Na2YV5O15 (Cmmm)

The starting structure is that of K2YNb5O15 (Cmmm), with Nb replaced by V, and K replaced by Na.

VASP relaxed the atoms and the lattice in PBE+U, with PBE PAW potentials (O, Na_pv, V_pv, Y_sv), a 520 eV cutoff, Gaussian smearing of 0.05 eV, U = 3.25 eV on V d and 3×3×6 k-points along the computed cell's own vectors. r2SCAN was run once at that geometry, with no U, from the same starting spins. The spins are collinear and spin–orbit coupling is left out, so no moment has an orbital part. An atom's moment is the part within a sphere round it, so the atoms' moments needn't add up to the cell's.

Computing times, on virtual CPUs of a shared server
Method | k-points | Work | Runs | Total CPU time
PBE+U (VASP) | 3×3×6 | 1 cell of 23 atoms, relaxed | 4 | 92 min
r2SCAN (VASP) | 3×3×6 | 1 cell of 23 atoms, fixed geometry | 1 | 42 min
A total includes any relaxation, mostly from another method's geometry, and further runs for band edges, spin states, other properties or references, whose cells and meshes can differ.

A machine-learned potential finds that the relaxed structure, once disturbed, distorts and gains about 51 meV per atom or more. The PBE+U formation energy is against the pure elements, each relaxed by the same method but with no U on V. It includes the fitted corrections of Wang et al. (2021) that the Materials Project uses: −0.687 eV for each O and −1.700 eV for each V. In a test on known compounds, such values lay typically 0.05 eV per atom from measured enthalpies, and over 0.18 in one case of ten. It doesn't show whether the crystal is stable against other compounds.

The crystal is orthorhombic, Cmmm (No. 65), with a = 9.865 Å, b = 14.514 Å, c = 3.756 Å. These and the sites are of the conventional cell, and the computed one has 23 atoms.

Element | Site | Position | Spin moment in PBE+U (μB) | Spin moment in r2SCAN (μB)
O | 4h | 0.1354, 0, 1/2 | 0.00 | 0.00
O | 4j | 0, 0.1607, 1/2 | 0.00 | 0.00
O | 8q | 0.3671, 0.0933, 1/2 | 0.00 | 0.00
O | 8p | 0.1721, 0.1224, 0 | 0.00 | 0.00
O | 4f | 1/4, 1/4, 1/2 | 0.00 | 0.00
O | 2b | 0, 1/2, 0 | 0.00 | 0.00
Na | 4i | 0, 0.2989, 0 | 0.00 | 0.00
V | 8q | 0.1920, 0.1306, 1/2 | 0.00 | 0.00
V | 2c | 0, 1/2, 1/2 | 0.00 | 0.00
Y | 2a | 0, 0, 0 | 0.00 | 0.00

Net spin moment of the 23-atom cell: PBE+U gives 0.00 μB, r2SCAN gives 0.00 μB
Formation energy: PBE+U gives −2.429 eV/atom
Volume: PBE+U gives 11.69 Å³ per atom

In PBE+U the state given has no atom with a moment of 0.1 μB or more, and a gap at the computed k-points. Its spins started with sizes of 3 μB on V. The crystal was first relaxed from a start with parallel spins, and two other patterns of signs were then tried at that geometry. Both ended with much the same moments as the first. An order that wasn't tried may lie lower. The relaxation kept the symmetry of the atoms and their starting spins. Any distortions of under 0.02 Å were then averaged out.